Crystal record: Ni2InSn2 (P3m1)

This crystal was built from Ni2AuSn2 (P3m1; itself made from Pd2AuSn2 by substitution) by replacing Au by In.

How was it computed?
Structure relaxed by r2SCAN in the program VASP. Also run on that structure: the hybrid HSE06 (VASP). Relaxed separately: PBEsol (VASP) and the machine-learned potential PET-OMat-S.

Computing times, on virtual CPUs of a shared Intel Xeon server
Method | k-points | One run
r2SCAN (VASP) | 10×10×7 | not given
r2SCAN (GPAW) | 10×10×7 | 1.7 min on 8 CPUs
PBEsol (VASP) | 10×10×7 | not given
rSCAN (VASP) | 10×10×7 | not given
OFR2 (VASP) | 10×10×7 | not given
HSE06 (VASP) | 8×8×6 | not given
PET-OMat-S | n/a | under 1 s on 1 CPU
One run is the wall time to compute the 5-atom cell from scratch, at fixed geometry with those k-points, plus any analysis of its bands, orbitals and charges, which differs between methods. HSE06 (VASP) takes its exact exchange from every second k-point along each axis.

The properties listed below are for a state with no moment on Ni. HSE06 tends to make a metal's bands too wide and its moments too large, so a GGA is often nearer to measurement. The density of states is a broadened average over interpolated bands, and can be 20% or more from the value at the Fermi level itself.

What does the calculation predict?
Method | Formation energy (eV/atom) | Volume per atom (Å³) | Bulk modulus (GPa) | Density of states at E_F (states/eV per atom)
r2SCAN | −0.082 | 18.09 | n/a | 0.47
HSE06 | n/a | n/a | n/a | 0.32
PBEsol | −0.157 | 17.84 | n/a | 0.52
PET-OMat-S | −0.104 | 18.69 | 89 | n/a

It has no band gap in r2SCAN. It has none in HSE06 either.

What is known of its stability?
At 0 K, PET-OMat-S finds no imaginary vibration in a supercell of 40 atoms.

Where are the atoms?
The crystal is trigonal, P3m1 (No. 156), with a = 4.404 Å, c = 5.385 Å. Its sites are Ni 1c (2/3, 1/3, 0.802), 1b (1/3, 2/3, 0.490); Sn 1c (2/3, 1/3, 0.300), 1a (0, 0, 0.661); In 1b (1/3, 2/3, 0.997).